Computed properties of HfTa3C2 (C2/m)

HfTa3C2 was derived from TiTa3C2 (C2/m; itself made from Ta2C by substitution) by replacing Ti by Hf.

VASP relaxed the cell in r2SCAN, with PBE PAW potentials (C, Hf_pv, Ta_pv), a 520 eV cutoff, Gaussian smearing of 0.1 eV. That geometry also served for rVV10 (Quantum ESPRESSO). A copy was also relaxed with PBEsol (VASP) and the machine-learned potential PET-MAD-S 1.6.

Computing times, on virtual CPUs of a shared Intel Xeon server
Method | k-points | One run
r2SCAN (VASP) | 6×6×6 | not given
PBEsol (VASP) | 6×6×6 | not given
rVV10 (Quantum ESPRESSO) | 6×6×6 | 5.9 min on 12 CPUs
SCAN (VASP) | 6×6×6 | not given
PET-MAD-S 1.6 | n/a | under 1 s on 1 CPU
One run is the wall time to compute the 12-atom cell from scratch, at fixed geometry with those k-points, plus any analysis of its bands, orbitals and charges, which differs between methods.

The formation energy's elemental references include diamond-cubic C. The density of states is a broadened average over interpolated bands, and can be 20% or more from the value at the Fermi level itself.

The crystal is monoclinic (C2/m). Its primitive cell in POSCAR format:
HfTa3C2
1.0
5.0208 -3.145 -0.0086
5.0208 3.145 -0.0086
-5.0302 0 5.4559
C Hf Ta
4 2 6
Direct
0.5 0 0
0 0 0.5
0 0.5 0
0.5 0.5 0.5
0.2025 0.2025 0.1678
0.7975 0.7975 0.8322
0.7897 0.2897 0.334
0.7055 0.7055 0.1667
0.2945 0.2945 0.8333
0.2103 0.7103 0.666
0.2897 0.7897 0.334
0.7103 0.2103 0.666

At 0 K, PET-MAD-S 1.6 finds no imaginary vibration in a supercell of 48 atoms.

Method | Formation energy (eV/atom) | Volume per atom (Å³) | Bulk modulus (GPa) | Density of states within 0.4 eV of E_F (states/eV per atom)
r2SCAN | −0.722 | 14.34 | n/a | 0.45
PBEsol | −0.645 | 14.08 | n/a | 0.51
PET-MAD-S 1.6 | −0.726 | 14.28 | 216 | n/a
rVV10 | n/a | n/a | n/a | 0.51

It has no band gap in r2SCAN, and the states at the Fermi level are mainly Ta d and Hf d.